Relaxed structures: Fe3Co

One point defect at a time was put into Fe3Co: Fe vacancy (site 1 of 3); Fe vacancy (site 2 of 3); Co vacancy. The perfect cell has 32 atoms. Its lattice was held, and the atoms relaxed.

A neutral Fe vacancy (site 1 of 3) in Fe3Co (P4/nmm), 32-atom cell, spin-polarized, relaxed in r2SCAN:
{"group": "I4mm", "cell": {"a": 5.666, "c": 22.989}, "sites": [["Co", "2a", 0, 0, 0.1575], ["Co", "2a", 0, 0, 0.6546], ["Co", "4b", 0, 0.5, 0.1556], ["Co", "8c", 0.249, 0.249, 0.3439], ["Fe", "2a", 0, 0, 0.2823], ["Fe", "2a", 0, 0, 0.4063], ["Fe", "2a", 0, 0, 0.5306], ["Fe", "2a", 0, 0, 0.7825], ["Fe", "2a", 0, 0, 0.9033], ["Fe", "4b", 0, 0.5, 0.0318], ["Fe", "4b", 0, 0.5, 0.2827], ["Fe", "4b", 0, 0.5, 0.4065], ["Fe", "8c", 0.2413, 0.2413, 0.9716], ["Fe", "8c", 0.242, 0.242, 0.0927], ["Fe", "8c", 0.2487, 0.2487, 0.7165]]}

A neutral Fe vacancy (site 1 of 3) in Fe3Co (P4/nmm), 32-atom cell, spin-polarized, relaxed in PBEsol:
{"group": "I4mm", "cell": {"a": 5.602, "c": 22.498}, "sites": [["Co", "2a", 0, 0, 0.1568], ["Co", "2a", 0, 0, 0.654], ["Co", "4b", 0, 0.5, 0.1552], ["Co", "8c", 0.2493, 0.2493, 0.3443], ["Fe", "2a", 0, 0, 0.2817], ["Fe", "2a", 0, 0, 0.4075], ["Fe", "2a", 0, 0, 0.531], ["Fe", "2a", 0, 0, 0.7819], ["Fe", "2a", 0, 0, 0.905], ["Fe", "4b", 0, 0.5, 0.0313], ["Fe", "4b", 0, 0.5, 0.282], ["Fe", "4b", 0, 0.5, 0.4073], ["Fe", "8c", 0.2429, 0.2429, 0.0918], ["Fe", "8c", 0.2431, 0.2431, 0.9712], ["Fe", "8c", 0.2492, 0.2492, 0.7176]]}

A neutral Fe vacancy (site 2 of 3) in Fe3Co (P4/nmm), 32-atom cell, spin-polarized, relaxed in r2SCAN:
{"group": "I4mm", "cell": {"a": 5.666, "c": 22.989}, "sites": [["Co", "2a", 0, 0, 0.1559], ["Co", "2a", 0, 0, 0.6585], ["Co", "4b", 0, 0.5, 0.1578], ["Co", "8c", 0.2476, 0.2476, 0.3419], ["Fe", "2a", 0, 0, 0.0312], ["Fe", "2a", 0, 0, 0.4033], ["Fe", "2a", 0, 0, 0.5308], ["Fe", "2a", 0, 0, 0.7819], ["Fe", "2a", 0, 0, 0.9022], ["Fe", "4b", 0, 0.5, 0.031], ["Fe", "4b", 0, 0.5, 0.2841], ["Fe", "4b", 0, 0.5, 0.4035], ["Fe", "8c", 0.242, 0.242, 0.2195], ["Fe", "8c", 0.2487, 0.2487, 0.5959], ["Fe", "8c", 0.25, 0.25, 0.9681]]}

A neutral Fe vacancy (site 2 of 3) in Fe3Co (P4/nmm), 32-atom cell, spin-polarized, relaxed in PBEsol:
{"group": "I4mm", "cell": {"a": 5.602, "c": 22.498}, "sites": [["Co", "2a", 0, 0, 0.1554], ["Co", "2a", 0, 0, 0.6582], ["Co", "4b", 0, 0.5, 0.1571], ["Co", "8c", 0.2462, 0.2462, 0.3427], ["Fe", "2a", 0, 0, 0.0306], ["Fe", "2a", 0, 0, 0.4052], ["Fe", "2a", 0, 0, 0.5305], ["Fe", "2a", 0, 0, 0.7815], ["Fe", "2a", 0, 0, 0.903], ["Fe", "4b", 0, 0.5, 0.0307], ["Fe", "4b", 0, 0.5, 0.2823], ["Fe", "4b", 0, 0.5, 0.4049], ["Fe", "8c", 0.2431, 0.2431, 0.2202], ["Fe", "8c", 0.2492, 0.2492, 0.5944], ["Fe", "8c", 0.2496, 0.2496, 0.9686]]}

A neutral Co vacancy in Fe3Co (P4/nmm), 32-atom cell, spin-polarized, relaxed in r2SCAN:
{"group": "I4mm", "cell": {"a": 5.666, "c": 22.989}, "sites": [["Co", "2a", 0, 0, 0.6567], ["Co", "4b", 0, 0.5, 0.1567], ["Co", "8c", 0.2491, 0.2491, 0.843], ["Fe", "2a", 0, 0, 0.0297], ["Fe", "2a", 0, 0, 0.2841], ["Fe", "2a", 0, 0, 0.405], ["Fe", "2a", 0, 0, 0.5324], ["Fe", "2a", 0, 0, 0.7815], ["Fe", "2a", 0, 0, 0.905], ["Fe", "4b", 0, 0.5, 0.0321], ["Fe", "4b", 0, 0.5, 0.2816], ["Fe", "4b", 0, 0.5, 0.4048], ["Fe", "8c", 0.2421, 0.2421, 0.0971], ["Fe", "8c", 0.243, 0.243, 0.2154], ["Fe", "8c", 0.2492, 0.2492, 0.4691]]}

A neutral Co vacancy in Fe3Co (P4/nmm), 32-atom cell, spin-polarized, relaxed in PBEsol:
{"group": "I4mm", "cell": {"a": 5.602, "c": 22.498}, "sites": [["Co", "2a", 0, 0, 0.656], ["Co", "4b", 0, 0.5, 0.1561], ["Co", "8c", 0.249, 0.249, 0.8436], ["Fe", "2a", 0, 0, 0.0298], ["Fe", "2a", 0, 0, 0.2832], ["Fe", "2a", 0, 0, 0.4062], ["Fe", "2a", 0, 0, 0.5332], ["Fe", "2a", 0, 0, 0.7796], ["Fe", "2a", 0, 0, 0.9061], ["Fe", "4b", 0, 0.5, 0.0319], ["Fe", "4b", 0, 0.5, 0.2808], ["Fe", "4b", 0, 0.5, 0.4061], ["Fe", "8c", 0.2421, 0.2421, 0.0957], ["Fe", "8c", 0.2424, 0.2424, 0.2161], ["Fe", "8c", 0.2492, 0.2492, 0.4696]]}
